Monoclinic WV2C3 from first principles

This crystal was built from WMo2C3 (Cm; itself made from MoC by substitution) by replacing Mo by V.

How was it computed?
The DFT code relaxed the cell in r2SCAN, with the DFT code's soft PAW datasets, plane waves to 500 eV, Gaussian smearing of 0.1 eV. A copy was also relaxed with PBEsol.

Computing times, on virtual CPUs of a shared Intel Xeon server
Method | k-points | One run
r2SCAN | 14×14×7 | 3.9 min on 1 CPU
PBEsol | 14×14×7 | 3 min on 1 CPU
r2SCAN+SOC | 14×14×7 | 1.9 min on 6 CPUs
HSE06 | 11×11×6 | 2 min on 4 CPUs
HSE12 | 11×11×6 | 1.9 min on 4 CPUs
One run is the wall time to compute the 6-atom cell from scratch, at fixed geometry with those k-points, plus any analysis of its bands, orbitals and charges, which differs between methods.

The formation energy's elemental references include diamond-cubic C. The plasma energy is the unscreened one, from the bands' slopes on the Fermi surface, which was sampled on a fine grid of its own, and not on the k-mesh. It is not the plasmon's energy, which is shifted by transitions between bands. Among metals that have been measured, Drude fits to optical data mostly come within 10% of such values for simple and noble metals. They are up to about 40% lower for transition metals and their compounds, and lower still for strongly correlated ones. The mean over directions is a root mean square. Spin-orbit coupling can matter with W: in tests on metals with 5d elements, it lowered the plasma energy by 5% typically and 17% at most. The resistivity is only the part that phonons cause in a perfect, ordered crystal, by the Boltzmann equation with harmonic phonons and no thermal expansion. In tests, half of 74 compounds measured 1.1 to 2 times r2SCAN's value, or 1.2 to 2.1 times PBEsol's, in part from their defects. A quarter measured more, carbides often several times as much, and a few about a third less than was computed. Spin-orbit coupling is left out, and can matter with W: in tests with Ta, W, Re, Ir and Pt, leaving it out put the resistivity 4 to 36% low. With a mean free path under about 3 nm a real metal's resistivity begins to saturate. That is left out, and may be why PBEsol puts titanium's and vanadium's about 25% high. Vanadium's is 60% high in r2SCAN, which makes its coupling too strong. The mean over directions is the inverse of the mean conductivity, and is near a polycrystal's value.

What does the calculation predict?
Formation energy (eV/atom): r2SCAN gives −0.196, PBEsol gives −0.184
Volume per atom (Å³): r2SCAN gives 9.65, PBEsol gives 9.47
Resistivity from phonons at 300 K (mean over directions), in μΩ cm: PBEsol gives 49.3
Drude plasma energy (mean over directions), in eV: r2SCAN gives 3.71, PBEsol gives 4.20

It has no band gap in r2SCAN, and the states at the Fermi level are mainly V d. It has none in HSE06 or HSE12 either. The machine-learned potential PET-MAD-S 1.6 disagrees on the formation energy, giving −0.335 eV/atom.

What is known of its stability?
At 0 K, r2SCAN finds no imaginary vibration in a supercell of 300 atoms.

Where are the atoms?
The crystal is monoclinic (Cm). Its primitive cell in fractional coordinates:
a, b, c = 3.959, 3.959, 5.631 Å; α, β, γ = 102.92°, 102.92°, 42.5°
C 0.0537 0.0537 0.383
C 0.3894 0.3894 0.7228
C 0.7232 0.7232 0.0611
V 0.0058 0.0058 0.0029
V 0.328 0.328 0.3298
W 0.6665 0.6665 0.6671